Ga4Al3As6P (I-4m2)

This crystal was derived from Ga4Al3As6Sb (I-4m2; itself made from GaAs by substitution) by replacing Sb by P.

Method
The geometry is from PBEsol (VASP, 450 eV cutoff) under symmetry constraints. Single-point runs followed with r2SCAN (VASP). Values from the machine-learned potential MACE-MPA-0 follow a separate relaxation.

Computing times, on virtual CPUs of a shared server
Method | k-points | One run
PBEsol (VASP) | 8×8×8 | 3.4 min on 8 CPUs
r2SCAN (VASP) | 8×8×8 | 22 min on 8 CPUs
MACE-MPA-0 | n/a | under 1 s on 1 CPU
One run is the wall time to compute the 14-atom cell from scratch, at fixed geometry with those k-points, plus any analysis of its bands, orbitals and charges, which differs between methods.

The formation energy's elemental references include orthorhombic P.

Structure
Tetragonal, I-4m2 (No. 119), with a = 3.991 Å, c = 39.416 Å
Al 4e (0, 0, 0.2164), 2b (0, 0, 1/2)
Ga 4e (0, 0, 0.3558), 4e (0, 0, 0.0723)
As 4f (0, 1/2, 0.1803), 4f (1/2, 0, 0.1082), 4f (0, 1/2, 0.0362)
P 2d (1/2, 0, 1/4)

Ga has 4 As at 2.45 Å.

Properties
Property | Method and value
Band gap (eV) | PBEsol gives 1.01, r2SCAN gives 1.52
Formation energy (eV/atom) | PBEsol gives −0.381, MACE-MPA-0 gives −0.426
Volume per atom (Å³) | PBEsol gives 22.42, MACE-MPA-0 gives 23.10
Bulk modulus (GPa) | MACE-MPA-0 gives 74
Harmonic-mean electron mass (m_e) | PBEsol gives 0.087, r2SCAN gives 0.153
Harmonic-mean hole mass (m_e) | PBEsol gives 0.17, r2SCAN gives 0.22

In PBEsol the gap is direct; the valence edge is mainly As p; the conduction edge is mainly Ga s and As s.

Stability
At 0 K, MACE-MPA-0 finds no imaginary vibration in a supercell of 56 atoms.